Relaxed structures: Fe2CoNiB4

In Fe2CoNiB4, one Fe atom in 8 (site 1 of 2) was replaced by Mn, Cu or Mo. All runs used one cell of 32 atoms, in which the atoms and the lattice relaxed.

Fe2CoNiB4 (Pm), spin-polarized, relaxed in PBE:
{"group": "Pm", "cell": {"a": 3.973, "b": 2.984, "c": 5.321, "beta": 90.94}, "sites": [["B", "1a", 0.1211, 0, 0.9693], ["B", "1a", 0.3839, 0, 0.4645], ["B", "1b", 0.621, 0.5, 0.534], ["B", "1b", 0.8771, 0.5, 0.0335], ["Co", "1a", 0.6243, 0, 0.8238], ["Fe", "1a", 0.8756, 0, 0.3187], ["Fe", "1b", 0.3749, 0.5, 0.1795], ["Ni", "1b", 0.122, 0.5, 0.6766]]}

Mn substituting for Fe (site 1 of 2) in Fe2CoNiB4 (Pm), 1 in 8, spin-polarized, relaxed in PBE:
32
Lattice="-3.9374 0 -5.3095 4.0183 0 -5.3696 -3.9778 -5.9633 0.0301" pbc="T T T"
Mn -2.416 -4.473 -9.696
Fe -4.402 -5.958 -8.947
B -2.386 -2.978 -8.17
B 1.592 -0.004 -8.2
B -1.448 -4.473 -7.799
B -1.448 -1.491 -7.818
Ni 0.534 -1.495 -7.074
Ni -3.438 -4.473 -7.044
Ni -3.443 -1.487 -7.044
Co -1.454 -2.977 -6.269
Co 2.523 -0.005 -6.299
Co -5.422 -5.961 -6.23
B -3.448 -2.978 -5.481
B 0.511 -2.977 -5.515
B -3.467 -0.005 -5.485
B 0.53 -0.003 -5.511
B -0.459 -4.473 -5.17
B -0.452 -1.49 -5.159
B -4.406 -4.473 -5.138
B -4.43 -1.492 -5.129
Fe -2.45 -4.473 -4.357
Fe -2.455 -1.491 -4.36
Fe 1.523 -1.491 -4.39
Fe -4.444 -5.958 -3.609
Fe -4.444 -2.987 -3.609
Fe -0.465 -2.987 -3.638
B 1.555 -0.001 -2.867
B -2.423 -2.98 -2.837
B -1.49 -4.473 -2.472
B -1.489 -1.49 -2.478
Ni -3.478 -4.473 -1.7
Co -1.484 -2.984 -0.92

Mo substituting for Fe (site 1 of 2) in Fe2CoNiB4 (Pm), 1 in 8, spin-polarized, relaxed in PBE:
32
Lattice="-4.0053 0 -5.3356 4.066 0 -5.3802 -4.0356 -5.9831 0.0223" pbc="T T T"
Mo -2.46 -4.487 -9.754
Fe -0.508 -0.032 -9.024
B 1.625 -0.019 -8.159
B -2.411 -2.972 -8.136
B -1.486 -1.492 -7.844
B -1.463 -4.487 -7.744
Ni -3.487 -4.487 -7.087
Ni -3.506 -1.485 -7.073
Ni 0.529 -1.506 -7.096
Co -5.478 -5.962 -6.299
Co -1.515 -2.943 -6.265
Co 2.521 -0.048 -6.287
B 0.429 -2.971 -5.578
B -3.607 -0.021 -5.555
B -3.476 -2.967 -5.485
B 0.56 -0.024 -5.507
B -4.388 -4.487 -5.177
B -0.561 -4.487 -5.223
B -4.503 -1.522 -5.156
B -0.467 -1.469 -5.178
Fe -2.5 -4.487 -4.372
Fe 1.535 -1.619 -4.4
Fe -2.501 -1.372 -4.377
Fe -0.538 -2.96 -3.666
Fe -4.463 -2.958 -3.616
Fe -0.427 -0.034 -3.639
B -2.464 -2.977 -2.878
B 1.571 -0.015 -2.9
B -1.526 -4.487 -2.517
B -1.517 -1.5 -2.487
Ni -3.535 -4.487 -1.722
Co -1.472 -3.012 -0.963
